Relaxed structures: PtPd9Sn2

In PtPd9Sn2, one Sn atom in 8 was replaced by Si, Sb or Pb. All runs used one cell of 48 atoms, in which the atoms and the lattice relaxed.

PtPd9Sn2 (P4/mmm), relaxed in r2SCAN:
{"group": "P4/mmm", "cell": {"a": 4.001, "c": 11.738}, "sites": [["Pd", "1a", 0, 0, 0], ["Pd", "2e", 0, 0.5, 0.5], ["Pd", "2g", 0, 0, 0.3314], ["Pd", "4i", 0, 0.5, 0.165], ["Pt", "1c", 0.5, 0.5, 0], ["Sn", "2h", 0.5, 0.5, 0.3289]]}

PtPd9Sn2 (P4/mmm), relaxed in PBEsol:
{"group": "P4/mmm", "cell": {"a": 3.966, "c": 11.688}, "sites": [["Pd", "1a", 0, 0, 0], ["Pd", "2e", 0, 0.5, 0.5], ["Pd", "2g", 0, 0, 0.3311], ["Pd", "4i", 0, 0.5, 0.1642], ["Pt", "1c", 0.5, 0.5, 0], ["Sn", "2h", 0.5, 0.5, 0.3292]]}

Si substituting for Sn in PtPd9Sn2 (P4/mmm), 1 in 8, relaxed in r2SCAN:
{"group": "I4mm", "cell": {"a": 7.929, "c": 23.844}, "sites": [["Pd", "8c", 0.2168, 0.2168, 0.4179], ["Pd", "8c", 0.239, 0.239, 0.0844], ["Pd", "8c", 0.2436, 0.2436, 0.7504], ["Pd", "8d", 0, 0.2497, 0.666], ["Pd", "8d", 0, 0.25, 0.1694], ["Pd", "8d", 0, 0.2501, 0.9936], ["Pd", "8d", 0, 0.2501, 0.3291], ["Pd", "8d", 0, 0.2511, 0.8375], ["Pd", "8d", 0, 0.2521, 0.5072], ["Pt", "2a", 0, 0, 0.2485], ["Pt", "2a", 0, 0, 0.7518], ["Pt", "4b", 0, 0.5, 0.2497], ["Si", "2a", 0, 0, 0.3906], ["Sn", "2a", 0, 0, 0.0841], ["Sn", "2a", 0, 0, 0.5865], ["Sn", "2a", 0, 0, 0.9143], ["Sn", "4b", 0, 0.5, 0.0861], ["Sn", "4b", 0, 0.5, 0.4153]]}

Si substituting for Sn in PtPd9Sn2 (P4/mmm), 1 in 8, relaxed in PBEsol:
{"group": "I4mm", "cell": {"a": 7.878, "c": 23.548}, "sites": [["Pd", "8c", 0.2282, 0.2282, 0.4167], ["Pd", "8c", 0.2442, 0.2442, 0.0844], ["Pd", "8c", 0.2465, 0.2465, 0.7506], ["Pd", "8d", 0, 0.2475, 0.3305], ["Pd", "8d", 0, 0.2488, 0.5037], ["Pd", "8d", 0, 0.2499, 0.9961], ["Pd", "8d", 0, 0.25, 0.6673], ["Pd", "8d", 0, 0.2505, 0.1689], ["Pd", "8d", 0, 0.2513, 0.8356], ["Pt", "2a", 0, 0, 0.2487], ["Pt", "2a", 0, 0, 0.7515], ["Pt", "4b", 0, 0.5, 0.2503], ["Si", "2a", 0, 0, 0.3988], ["Sn", "2a", 0, 0, 0.0845], ["Sn", "2a", 0, 0, 0.5862], ["Sn", "2a", 0, 0, 0.9145], ["Sn", "4b", 0, 0.5, 0.0847], ["Sn", "4b", 0, 0.5, 0.4154]]}

Sb substituting for Sn in PtPd9Sn2 (P4/mmm), 1 in 8, relaxed in r2SCAN:
{"group": "I4mm", "cell": {"a": 7.998, "c": 23.518}, "sites": [["Pd", "8c", 0.2491, 0.2491, 0.9158], ["Pd", "8c", 0.2495, 0.2495, 0.5842], ["Pd", "8c", 0.25, 0.25, 0.25], ["Pd", "8d", 0, 0.2497, 0.4999], ["Pd", "8d", 0, 0.2499, 0.8325], ["Pd", "8d", 0, 0.25, 0.1674], ["Pd", "8d", 0, 0.2501, 0.0002], ["Pd", "8d", 0, 0.2501, 0.3325], ["Pd", "8d", 0, 0.2502, 0.6677], ["Pt", "2a", 0, 0, 0.2497], ["Pt", "2a", 0, 0, 0.75], ["Pt", "4b", 0, 0.5, 0.25], ["Sb", "2a", 0, 0, 0.4128], ["Sn", "2a", 0, 0, 0.0858], ["Sn", "2a", 0, 0, 0.5861], ["Sn", "2a", 0, 0, 0.9145], ["Sn", "4b", 0, 0.5, 0.0856], ["Sn", "4b", 0, 0.5, 0.4145]]}

Sb substituting for Sn in PtPd9Sn2 (P4/mmm), 1 in 8, relaxed in PBEsol:
{"group": "I4mm", "cell": {"a": 7.931, "c": 23.401}, "sites": [["Pd", "8c", 0.2495, 0.2495, 0.9157], ["Pd", "8c", 0.2497, 0.2497, 0.5843], ["Pd", "8c", 0.25, 0.25, 0.75], ["Pd", "8d", 0, 0.2496, 0.4999], ["Pd", "8d", 0, 0.2499, 0.8322], ["Pd", "8d", 0, 0.25, 0.1678], ["Pd", "8d", 0, 0.25, 0.3321], ["Pd", "8d", 0, 0.2501, 0.668], ["Pd", "8d", 0, 0.2502, 0.0001], ["Pt", "2a", 0, 0, 0.2498], ["Pt", "2a", 0, 0, 0.75], ["Pt", "4b", 0, 0.5, 0.25], ["Sb", "2a", 0, 0, 0.4132], ["Sn", "2a", 0, 0, 0.0856], ["Sn", "2a", 0, 0, 0.5859], ["Sn", "2a", 0, 0, 0.9147], ["Sn", "4b", 0, 0.5, 0.0855], ["Sn", "4b", 0, 0.5, 0.4146]]}

Pb substituting for Sn in PtPd9Sn2 (P4/mmm), 1 in 8, relaxed in r2SCAN:
{"group": "I4mm", "cell": {"a": 8.014, "c": 23.507}, "sites": [["Pb", "2a", 0, 0, 0.4147], ["Pd", "8c", 0.2467, 0.2467, 0.9158], ["Pd", "8c", 0.2498, 0.2498, 0.0846], ["Pd", "8c", 0.2499, 0.2499, 0.7497], ["Pd", "8d", 0, 0.2493, 0.0005], ["Pd", "8d", 0, 0.2495, 0.8319], ["Pd", "8d", 0, 0.2498, 0.6674], ["Pd", "8d", 0, 0.2499, 0.1675], ["Pd", "8d", 0, 0.253, 0.3317], ["Pd", "8d", 0, 0.2532, 0.501], ["Pt", "2a", 0, 0, 0.2502], ["Pt", "2a", 0, 0, 0.7496], ["Pt", "4b", 0, 0.5, 0.2494], ["Sn", "2a", 0, 0, 0.0857], ["Sn", "2a", 0, 0, 0.5854], ["Sn", "2a", 0, 0, 0.9143], ["Sn", "4b", 0, 0.5, 0.086], ["Sn", "4b", 0, 0.5, 0.4144]]}

Pb substituting for Sn in PtPd9Sn2 (P4/mmm), 1 in 8, relaxed in PBEsol:
{"group": "I4mm", "cell": {"a": 7.944, "c": 23.403}, "sites": [["Pb", "2a", 0, 0, 0.4149], ["Pd", "8c", 0.247, 0.247, 0.9156], ["Pd", "8c", 0.2498, 0.2498, 0.0847], ["Pd", "8c", 0.2499, 0.2499, 0.7497], ["Pd", "8d", 0, 0.2494, 0.0004], ["Pd", "8d", 0, 0.2495, 0.8316], ["Pd", "8d", 0, 0.2498, 0.6678], ["Pd", "8d", 0, 0.2499, 0.1679], ["Pd", "8d", 0, 0.2526, 0.3314], ["Pd", "8d", 0, 0.2528, 0.5009], ["Pt", "2a", 0, 0, 0.2502], ["Pt", "2a", 0, 0, 0.7496], ["Pt", "4b", 0, 0.5, 0.2495], ["Sn", "2a", 0, 0, 0.0856], ["Sn", "2a", 0, 0, 0.5852], ["Sn", "2a", 0, 0, 0.9145], ["Sn", "4b", 0, 0.5, 0.0858], ["Sn", "4b", 0, 0.5, 0.4146]]}
